Relaxed structures: H2O

The crystal structure of H2O was changed from C2221 to Cmc21, P42nm or I41/amd. The composition was held, and the atoms and the lattice relaxed within each structure's symmetry.

H2O (C2221), unstable to distortion according to a learned potential, relaxed in PBE+D3(BJ) (Quantum ESPRESSO):
{"group": "C222_1", "cell": {"a": 4.34, "b": 7.131, "c": 6.612}, "sites": [["H", "4a", 0.01, 0, 0.5], ["H", "4b", 0, 0.1593, 0.25], ["H", "8c", 0.196, 0.2271, 0.4817], ["O", "8c", 0.0039, 0.159, 0.4339]]}

H2O (Cmc21), relaxed in PBE+D3(BJ) (Quantum ESPRESSO):
{"group": "Cmc2_1", "cell": {"a": 4.335, "b": 7.534, "c": 7.08}, "sites": [["H", "4a", 0, 0.3347, 0.7976], ["H", "4a", 0, 0.461, 0.9843], ["H", "8b", 0.1875, 0.2684, 0.5166], ["O", "4a", 0, 0.3323, 0.9412], ["O", "4a", 0, 0.335, 0.5657]]}

H2O (P42nm), relaxed in PBE+D3(BJ) (Quantum ESPRESSO):
{"group": "P4_2nm", "cell": {"a": 3.419, "c": 3.243}, "sites": [["H", "4c", 0.1636, 0.8364, 0.824], ["O", "2a", 0, 0, 0.012]]}

H2O (I41/amd), relaxed in PBE+D3(BJ) (Quantum ESPRESSO) (doubtful):
{"group": "I4_1/amd", "origin": 2, "cell": {"a": 4.723, "c": 6.806}, "sites": [["H", "16h", 0, 0.0822, 0.1989], ["O", "8e", 0, 0.25, 0.1097]]}
